Relaxed structures: BaSr2Cu

The outermost plane of Ba on both faces of a (11-20) film of BaSr2Cu was replaced by K, Ca or Eu. The film has 16 atoms in its cell. They relaxed, at the in-plane lattice that an earlier step gave it.

A (11-20) film of BaSr2Cu, about 9 Å thick (on the ordered crystal's own axes), relaxed in PBEsol:
16
Lattice="10.9572 -0.0001 0 -1.7229 7.3259 0 0 0 19.5174" pbc="T T F"
Cu 5.479 0 6.373
Ba -0.861 3.663 6.378
Sr 3.22 2 6.716
Sr 6.014 5.326 6.716
Sr 6.811 1.61 8.591
Sr 2.423 5.716 8.591
Cu 4.617 3.663 8.737
Ba 0 0 8.834
Ba -0.861 3.663 10.683
Cu 5.479 0 10.78
Sr 3.285 2.053 10.927
Sr 5.95 5.272 10.927
Sr 6.876 1.663 12.802
Sr 2.359 5.663 12.802
Ba 0 0 13.14
Cu 4.617 3.663 13.144

A (11-20) film of BaSr2Cu, about 9 Å thick (on the ordered crystal's own axes), with K for the outermost Ba, relaxed in PBEsol:
16
Lattice="10.9572 -0.0001 0 -1.7229 7.3259 0 0 0 19.771" pbc="T T F"
K -0.861 3.663 6.2
Cu 5.479 0 6.502
Sr 3.206 2.004 6.897
Sr 6.029 5.322 6.897
Sr 6.81 1.616 8.702
Sr 2.424 5.71 8.702
Cu 4.617 3.663 8.893
Ba 0 0 9.109
Ba -0.861 3.663 10.662
Cu 5.479 0 10.878
Sr 3.286 2.047 11.069
Sr 5.948 5.279 11.069
Sr 6.89 1.659 12.874
Sr 2.344 5.667 12.874
Cu 4.617 3.663 13.269
K 0 0 13.571

A (11-20) film of BaSr2Cu, about 9 Å thick (on the ordered crystal's own axes), with Ca for the outermost Ba, relaxed in PBEsol:
16
Lattice="10.9572 -0.0001 0 -1.7229 7.3259 0 0 0 19.771" pbc="T T F"
Cu 5.479 0 6.525
Sr 3.191 2.048 6.846
Sr 6.043 5.278 6.846
Ca -0.861 3.663 6.965
Sr 6.823 1.61 8.717
Sr 2.411 5.715 8.717
Ba 0 0 8.906
Cu 4.617 3.663 8.868
Cu 5.479 0 10.903
Ba -0.861 3.663 10.865
Sr 3.273 2.052 11.054
Sr 5.961 5.273 11.054
Ca 0 0 12.806
Sr 6.905 1.615 12.925
Sr 2.329 5.71 12.925
Cu 4.617 3.663 13.246

A (11-20) film of BaSr2Cu, about 9 Å thick (on the ordered crystal's own axes), with Eu for the outermost Ba, spin-polarized, relaxed in PBEsol:
16
Lattice="10.9572 -0.0001 0 -1.7229 7.3259 0 0 0 19.771" pbc="T T F"
Cu 5.479 0 6.515
Sr 3.194 2.023 6.847
Eu -0.861 3.663 6.83
Sr 6.04 5.303 6.847
Sr 6.821 1.613 8.713
Sr 2.413 5.713 8.713
Ba 0 0 8.936
Cu 4.617 3.663 8.867
Ba -0.861 3.663 10.835
Cu 5.479 0 10.904
Sr 3.275 2.05 11.057
Sr 5.959 5.276 11.057
Eu 0 0 12.941
Sr 6.902 1.64 12.924
Sr 2.333 5.686 12.924
Cu 4.617 3.663 13.256
